Relaxed structures: Ag5Cu2Al5

Shear strain was applied to Ag5Cu2Al5 between [1-100] and [11-20]. The strain is the decrease of the right angle between them, in hundredths of a radian. Only the atoms relaxed in the strained cells.

Ag5Cu2Al5 (P3m1), relaxed in rev-vdW-DF2 (VASP):
{"group": "P3m1", "cell": {"a": 2.861, "c": 26.867}, "sites": [["Ag", "1a", 0, 0, 0.6338], ["Ag", "1c", "2/3", "1/3", 0.0292], ["Ag", "1c", "2/3", "1/3", 0.376], ["Ag", "1c", "2/3", "1/3", 0.5438], ["Ag", "1c", "2/3", "1/3", 0.7235], ["Al", "1a", 0, 0, 0.1142], ["Al", "1a", 0, 0, 0.2894], ["Al", "1a", 0, 0, 0.4608], ["Al", "1c", "2/3", "1/3", 0.2015], ["Al", "1c", "2/3", "1/3", 0.8759], ["Cu", "1a", 0, 0, 0.8042], ["Cu", "1a", 0, 0, 0.9478]]}

Ag5Cu2Al5 (P3m1), +1.5% shear strain between [1-100] and [11-20], relaxed in rev-vdW-DF2 (VASP):
12
Lattice="2.4882 1.4489 0 -2.4667 1.4118 0 0 0 26.8642" pbc="T T T"
Ag 0.835 1.418 0.781
Al -0.001 0 3.063
Al 0.837 1.452 5.414
Al 0.001 0.008 7.778
Ag 0.837 1.428 10.104
Al 0.021 2.857 12.382
Ag 0.835 1.422 14.61
Ag -0.001 0.007 17.028
Ag 0.838 1.426 19.436
Cu 0.001 0.012 21.603
Al 0.837 1.439 23.53
Cu 0 0.011 25.459

Ag5Cu2Al5 (P3m1), +3% shear strain between [1-100] and [11-20], relaxed in rev-vdW-DF2 (VASP):
12
Lattice="2.4989 1.4675 0 -2.456 1.3932 0 0 0 26.8642" pbc="T T T"
Ag 0.842 1.412 0.776
Al -0.003 0.011 3.056
Al 0.852 1.481 5.415
Al 0.004 0.008 7.785
Ag 0.85 1.413 10.109
Al 0.045 2.84 12.386
Ag 0.849 1.403 14.613
Ag -0.004 0.016 17.027
Ag 0.849 1.421 19.435
Cu -0.001 0.03 21.601
Al 0.846 1.453 23.527
Cu -0.002 0.029 25.456

Ag5Cu2Al5 (P3m1), +4.5% shear strain between [1-100] and [11-20], relaxed in rev-vdW-DF2 (VASP):
12
Lattice="2.5096 1.4861 0 -2.4453 1.3746 0 0 0 26.8642" pbc="T T T"
Ag 0.854 1.408 0.774
Al 0 0.008 3.053
Al 0.867 1.496 5.417
Al 0.004 0.01 7.789
Ag 0.861 1.415 10.113
Al 0.068 2.836 12.39
Ag 0.859 1.396 14.615
Ag -0.008 0.026 17.025
Ag 0.862 1.418 19.433
Cu -0.004 0.043 21.599
Al 0.855 1.46 23.525
Cu -0.006 0.038 25.453
